Computed properties of Ta4CP3 (Pm-3m)

This crystal was built from NbN (Fm-3m) by replacing N by C, then replacing Nb by Ta, then replacing 75% of the C by P in an ordered pattern.

Method
Structure relaxed by LDA in the program GPAW. Relaxed separately: the machine-learned potential PET-OMat-S.

Computing times, on virtual CPUs of a shared server
Method | k-points | One run
LDA (GPAW) | 9×9×9 | 84 s on 2 CPUs
r2SCAN (VASP) | 9×9×9 | not given
PET-OMat-S | n/a | under 1 s on 1 CPU
One run is the wall time to compute the 8-atom cell from scratch, at fixed geometry with those k-points, plus any analysis of its bands, orbitals and charges, which differs between methods.

A machine-learned potential finds that this structure, once disturbed, distorts and gains at least 244 meV per atom. The density of states is a broadened average over interpolated bands, and can be 20% or more from the value at the Fermi level itself. The formation energy's elemental references include diamond-cubic C and orthorhombic P.

Structure
data_Ta4CP3
_symmetry_space_group_name_H-M 'Pm-3m'
_symmetry_Int_Tables_number 221
_cell_length_a 4.859
_cell_length_b 4.859
_cell_length_c 4.859
_cell_angle_alpha 90
_cell_angle_beta 90
_cell_angle_gamma 90
loop_
_atom_site_label
_atom_site_fract_x
_atom_site_fract_y
_atom_site_fract_z
P1 0 0 0.5
C1 0.5 0.5 0.5
Ta1 0 0.5 0.5
Ta2 0 0 0

Properties
Method | Formation energy (eV/atom) | Volume per atom (Å³) | Bulk modulus (GPa) | Density of states within 0.4 eV of E_F (states/eV per atom)
LDA | −0.311 | 14.34 | n/a | 0.55
PET-OMat-S | −0.243 | 15.03 | 188 | n/a

It has no band gap in LDA, and the states at the Fermi level are mainly Ta d.

Stability
At 0 K, PET-OMat-S finds it unstable, with imaginary vibration at the zone centre (down to 139i cm⁻¹).